Relaxed structures: ScNiGa2

Films of ScNiGa2 with (001) faces were cut to different thicknesses. Each has the bulk's composition, and bare surfaces. The in-plane lattice was held at the bulk's, and all atoms relaxed.

The (001) surface of ScNiGa2 (Cmcm), 6.4 Å film, relaxed in r2SCAN:
8
Lattice="5.1635 0.0049 0 -1.5608 3.6941 0 0 0 18.7438" pbc="T T F"
Ga 3.328 1.406 6.613
Sc 0.694 0.293 7.658
Ni 1.863 2.964 7.716
Ga 3.152 1.332 9.173
Ga 0.451 2.367 9.571
Ni 1.739 0.735 11.028
Sc 2.909 3.406 11.086
Ga 0.275 2.293 12.131

The (001) surface of ScNiGa2 (Cmcm), 6.4 Å film, relaxed in PBEsol:
8
Lattice="5.1305 0.0001 0 -1.5543 3.6786 0 0 0 18.7438" pbc="T T F"
Ga 3.38 1.428 6.623
Sc 0.73 0.309 7.663
Ni 1.862 2.954 7.727
Ga 3.142 1.327 9.175
Ga 0.435 2.351 9.569
Ni 1.714 0.724 11.017
Sc 2.846 3.37 11.081
Ga 0.196 2.251 12.121

The (001) surface of ScNiGa2 (Cmcm), 9.6 Å film, relaxed in r2SCAN:
12
Lattice="5.1635 0.0049 0 -1.5608 3.6941 0 0 0 21.932" pbc="T T F"
Ga 3.291 1.391 6.566
Sc 0.682 0.288 7.721
Ni 1.794 2.935 7.681
Ga 3.111 1.314 9.089
Ga 0.398 2.345 9.645
Ni 1.747 0.738 10.966
Sc 2.932 3.416 10.966
Ga 0.398 2.345 12.287
Ga 3.111 1.314 12.843
Sc 0.682 0.288 14.211
Ni 1.794 2.935 14.251
Ga 3.291 1.391 15.366

The (001) surface of ScNiGa2 (Cmcm), 9.6 Å film, relaxed in PBEsol:
12
Lattice="5.1305 0.0001 0 -1.5543 3.6786 0 0 0 21.932" pbc="T T F"
Ga 3.327 1.406 6.589
Sc 0.691 0.292 7.734
Ni 1.771 2.916 7.702
Ga 3.08 1.301 9.105
Ga 0.365 2.322 9.65
Ni 1.709 0.722 10.966
Sc 2.886 3.387 10.966
Ga 0.365 2.322 12.282
Ga 3.08 1.301 12.827
Sc 0.691 0.292 14.198
Ni 1.771 2.916 14.23
Ga 3.327 1.406 15.343

The (001) surface of ScNiGa2 (Cmcm), 12.8 Å film, relaxed in r2SCAN:
16
Lattice="5.1635 0.0049 0 -1.5608 3.6941 0 0 0 25.1202" pbc="T T F"
Ga 3.392 1.433 6.568
Sc 0.752 0.318 7.699
Ni 1.865 2.965 7.668
Ga 3.17 1.339 9.091
Ga 0.457 2.37 9.63
Ni 1.804 0.762 10.958
Sc 2.967 3.43 10.99
Ga 0.437 2.361 12.229
Ga 3.166 1.338 12.891
Sc 0.636 0.269 14.13
Ni 1.799 2.937 14.162
Ga 3.146 1.329 15.49
Ga 0.433 2.36 16.029
Sc 2.851 3.381 17.422
Ni 1.738 0.734 17.452
Ga 0.211 2.266 18.552

The (001) surface of ScNiGa2 (Cmcm), 12.8 Å film, relaxed in PBEsol:
16
Lattice="5.1305 0.0001 0 -1.5543 3.6786 0 0 0 25.1202" pbc="T T F"
Ga 3.44 1.453 6.601
Sc 0.78 0.33 7.723
Ni 1.861 2.954 7.7
Ga 3.161 1.335 9.115
Ga 0.444 2.355 9.645
Ni 1.786 0.755 10.967
Sc 2.94 3.41 10.996
Ga 0.422 2.346 12.238
Ga 3.154 1.333 12.883
Sc 0.636 0.269 14.125
Ni 1.79 2.924 14.153
Ga 3.133 1.324 15.475
Ga 0.416 2.343 16.005
Ni 1.715 0.725 17.42
Sc 2.796 3.349 17.397
Ga 0.136 2.225 18.519
